Relaxed structures: PbO

In a sheet of PbO, every Pb atom was replaced by Mg, Mn, Cu or Zn. Each began in the structure of PbO, and the atoms and the in-plane lattice relaxed within its symmetry.

A sheet of PbO, unstable to distortion according to a learned potential, relaxed in LDA (VASP):
4
Lattice="3.4286 0 0 0 3.428 0 0 0 15.7805" pbc="T T F"
Pb 0 2.125 6.496
O 1.714 0.446 7.071
O 0 2.16 8.709
Pb 1.714 0.411 9.284

A sheet of MgO, relaxed in LDA (VASP):
4
Lattice="2.8448 0 0 0 2.8448 0 0 0 15.2531" pbc="T T F"
O 1.422 0.356 6.54
Mg 0 1.778 6.585
Mg 1.422 0.356 8.669
O 0 1.778 8.713

A sheet of CuO, relaxed in LDA (VASP):
4
Lattice="2.7037 0 0 0 2.7037 0 0 0 15.2645" pbc="T T F"
O 1.352 0.338 6.305
Cu 0 1.69 6.296
Cu 1.352 0.338 8.968
O 0 1.69 8.96

A sheet of ZnO, relaxed in LDA (VASP):
4
Lattice="2.8628 0 0 0 2.8628 0 0 0 15.2759" pbc="T T F"
O 1.431 0.358 6.514
Zn 0 1.789 6.568
Zn 1.431 0.358 8.708
O 0 1.789 8.762
